Relaxed structures: GdNi

A uniaxial stress strained GdNi along [001]. Positive strain is tensile. The atoms and the rest of the lattice relaxed, so that the only stress is the imposed one.

GdNi (Cmcm), spin-polarized, relaxed in PBE (VASP):
{"group": "Cmcm", "cell": {"a": 3.765, "b": 10.394, "c": 4.22}, "sites": [["Gd", "4c", 0, 0.3612, 0.75], ["Ni", "4c", 0, 0.0723, 0.75]]}

GdNi (Cmcm), -1.2% uniaxial strain along [001], spin-polarized, relaxed in PBE (VASP):
{"group": "Cmcm", "cell": {"a": 3.783, "b": 10.456, "c": 4.17}, "sites": [["Gd", "4c", 0, 0.3611, 0.75], ["Ni", "4c", 0, 0.0722, 0.75]]}

GdNi (Cmcm), -2.4% uniaxial strain along [001], spin-polarized, relaxed in PBE (VASP):
{"group": "Cmcm", "cell": {"a": 3.804, "b": 10.52, "c": 4.119}, "sites": [["Gd", "4c", 0, 0.361, 0.75], ["Ni", "4c", 0, 0.072, 0.75]]}

GdNi (Cmcm), -3.6% uniaxial strain along [001], spin-polarized, relaxed in PBE (VASP):
{"group": "Cmcm", "cell": {"a": 3.828, "b": 10.584, "c": 4.069}, "sites": [["Gd", "4c", 0, 0.3608, 0.75], ["Ni", "4c", 0, 0.0718, 0.75]]}

GdNi (Cmcm), -3.6% uniaxial strain along [001], other dimensions held, spin-polarized, relaxed in PBE (VASP):
{"group": "Cmcm", "cell": {"a": 3.765, "b": 10.393, "c": 4.069}, "sites": [["Gd", "4c", 0, 0.3601, 0.75], ["Ni", "4c", 0, 0.0734, 0.75]]}
